Relaxed structures: Au2AgSn

In Au2AgSn, every Sn atom was replaced by Ge, In or Sb. Each began in the structure of Au2AgSn, and the atoms and the lattice relaxed within its symmetry.

Au2AgSn (Amm2), relaxed in r2SCAN (VASP) (doubtful):
{"group": "Amm2", "cell": {"a": 4.683, "b": 6.221, "c": 10.485}, "sites": [["Ag", "4e", 0.5, 0.2349, 0.9199], ["Au", "2a", 0, 0, 0.8298], ["Au", "2b", 0.5, 0, 0.1774], ["Au", "4d", 0, 0.2386, 0.0778], ["Sn", "2a", 0, 0, 0.3343], ["Sn", "2b", 0.5, 0, 0.6631]]}

Au2AgGe (Amm2), relaxed in PBEsol (Quantum ESPRESSO):
{"group": "Amm2", "cell": {"a": 4.753, "b": 5.701, "c": 10.082}, "sites": [["Ag", "4e", 0.5, 0.2491, 0.9209], ["Au", "2a", 0, 0, 0.8309], ["Au", "2b", 0.5, 0, 0.1743], ["Au", "4d", 0, 0.2487, 0.5786], ["Ge", "2a", 0, 0, 0.3254], ["Ge", "2b", 0.5, 0, 0.6703]]}

Au2AgIn (Amm2), relaxed in PBEsol (Quantum ESPRESSO):
{"group": "Amm2", "cell": {"a": 4.718, "b": 5.851, "c": 10.267}, "sites": [["Ag", "4e", 0.5, 0.2467, 0.9195], ["Au", "2a", 0, 0, 0.8331], ["Au", "2b", 0.5, 0, 0.1707], ["Au", "4d", 0, 0.25, 0.0791], ["In", "2a", 0, 0, 0.33], ["In", "2b", 0.5, 0, 0.669]]}

Au2AgSb (Amm2), relaxed in PBEsol (Quantum ESPRESSO):
{"group": "Amm2", "cell": {"a": 4.651, "b": 6.709, "c": 9.713}, "sites": [["Ag", "4e", 0.5, 0.2113, 0.915], ["Au", "2a", 0, 0, 0.8158], ["Au", "2b", 0.5, 0, 0.1864], ["Au", "4d", 0, 0.2137, 0.0829], ["Sb", "2a", 0, 0, 0.3573], ["Sb", "2b", 0.5, 0, 0.6446]]}

Au2AgGe (Amm2), held on the lattice of Au2AgSn, relaxed in r2SCAN (VASP):
{"group": "Amm2", "cell": {"a": 4.682, "b": 6.197, "c": 10.518}, "sites": [["Ag", "4e", 0.5, 0.2451, 0.9213], ["Au", "2a", 0, 0, 0.8379], ["Au", "2b", 0.5, 0, 0.1779], ["Au", "4d", 0, 0.2419, 0.5814], ["Ge", "2a", 0, 0, 0.3098], ["Ge", "2b", 0.5, 0, 0.6689]]}

Au2AgGe (Amm2), held on the lattice of Au2AgSn, relaxed in PBEsol (Quantum ESPRESSO):
{"group": "Amm2", "cell": {"a": 4.697, "b": 5.994, "c": 10.412}, "sites": [["Ag", "4e", 0.5, 0.2484, 0.9206], ["Au", "2a", 0, 0, 0.834], ["Au", "2b", 0.5, 0, 0.175], ["Au", "4d", 0, 0.2466, 0.5796], ["Ge", "2a", 0, 0, 0.3196], ["Ge", "2b", 0.5, 0, 0.6709]]}
